Computed properties of YLuAu2In4 (Amm2)

YLuAu2In4 was derived from YNiIn2 (Cmcm) by replacing 50% of the Y by Lu in an ordered pattern, then replacing Ni by Au.

How was it computed?
We optimised the atoms and lattice with plane-wave r2SCAN in our DFT code, keeping the symmetry. For comparison we relaxed it with PBEsol (our DFT code) and the machine-learned potential MACE-MPA-0.

Computing times, on virtual CPUs of a shared AMD EPYC server
Method | k-points | One run
r2SCAN (our DFT code) | 9×9×5 | 3.1 min on 1 CPU
r2SCAN (VASP) | 9×9×5 | not given
PBEsol (our DFT code) | 9×9×5 | 2 min on 1 CPU
r2SCAN (our DFT code, second run) | 9×9×5 | 1.9 min on 1 CPU
HSE06 (our DFT code) | 7×7×4 | 1.9 min on 6 CPUs
MACE-MPA-0 | n/a | under 1 s on 1 CPU
One run is the wall time to compute the 8-atom cell from scratch, at fixed geometry with those k-points, plus any analysis of its bands, orbitals and charges, which differs between methods.

The density of states is a broadened average over interpolated bands, and can be 20% or more from the value at the Fermi level itself.

Where are the atoms?
The crystal is orthorhombic (Amm2). Its primitive cell in JSON:
{"lattice_angstrom": [[2.2586, -5.4012, 0.0], [2.2586, 5.4012, 0.0], [0.0, 0.0, 7.4123]], "species": ["Au", "Au", "Lu", "Y", "In", "In", "In", "In"], "fractional": [[0.208, 0.792, 0.25], [0.7906, 0.2094, 0.75], [0.9231, 0.0769, 0.25], [0.0769, 0.9231, 0.75], [0.6301, 0.3699, 0.048], [0.3706, 0.6294, 0.9542], [0.3706, 0.6294, 0.5458], [0.6301, 0.3699, 0.452]]}

What does the calculation predict?
Method | Formation energy (eV/atom) | Volume per atom (Å³) | Bulk modulus (GPa) | Density of states at E_F (states/eV per atom)
r2SCAN | −0.585 | 22.61 | n/a | 0.37
PBEsol | −0.532 | 22.06 | n/a | 0.40
MACE-MPA-0 | −0.492 | 23.08 | 76 | n/a

It has no band gap in r2SCAN. It has none in HSE06 either.

What is known of its stability?
At 0 K, MACE-MPA-0 finds no imaginary vibration in a supercell of 64 atoms.